Trigonal CoSnSb2 from first principles

This crystal was built from NiSnSb2 (R3m; itself made from AlSb by substitution) by replacing Ni by Co.

How was it computed?
Structure relaxed by PBEsol in the program VASP. Relaxed separately: the machine-learned potential PET-OMat-S.

Computing times, on virtual CPUs of a shared server
Method | k-points | One run
PBEsol (VASP) | 10×10×10 | 1.9 min on 1 CPU
PET-OMat-S | n/a | under 1 s on 1 CPU
One run is the wall time to compute the 4-atom cell from scratch, at fixed geometry with those k-points, plus any analysis of its bands, orbitals and charges, which differs between methods.

The density of states is a broadened average over interpolated bands, and can be 20% or more from the value at the Fermi level itself. The properties listed below are for a state with no moment on Co. The Fermi velocity is from interpolated bands, which at times puts it 10 to 20% too low.

Where are the atoms?
data_CoSnSb2
_symmetry_space_group_name_H-M 'R3m'
_symmetry_Int_Tables_number 160
_cell_length_a 4.226
_cell_length_b 4.226
_cell_length_c 21.121
_cell_angle_alpha 90
_cell_angle_beta 90
_cell_angle_gamma 120
loop_
_atom_site_label
_atom_site_fract_x
_atom_site_fract_y
_atom_site_fract_z
Co1 0 0 0.008
Sn1 0 0 0.492
Sb1 0 0 0.3554
Sb2 0 0 0.8946

What is known of its stability?
At 0 K, PET-OMat-S finds no imaginary vibration in a supercell of 16 atoms. In PBEsol it is unstable against its elements.

What does the calculation predict?
Formation energy (eV/atom): PBEsol gives 0.255, PET-OMat-S gives 0.218
Volume per atom (Å³): PBEsol gives 27.23, PET-OMat-S gives 28.76
Bulk modulus (GPa): PET-OMat-S gives 48
Density of states at E_F (states/eV per atom): PBEsol gives 0.85
Mean Fermi velocity (10⁵ m/s): PBEsol gives 4.0

It has no band gap in PBEsol, and the states at the Fermi level are mainly Co d.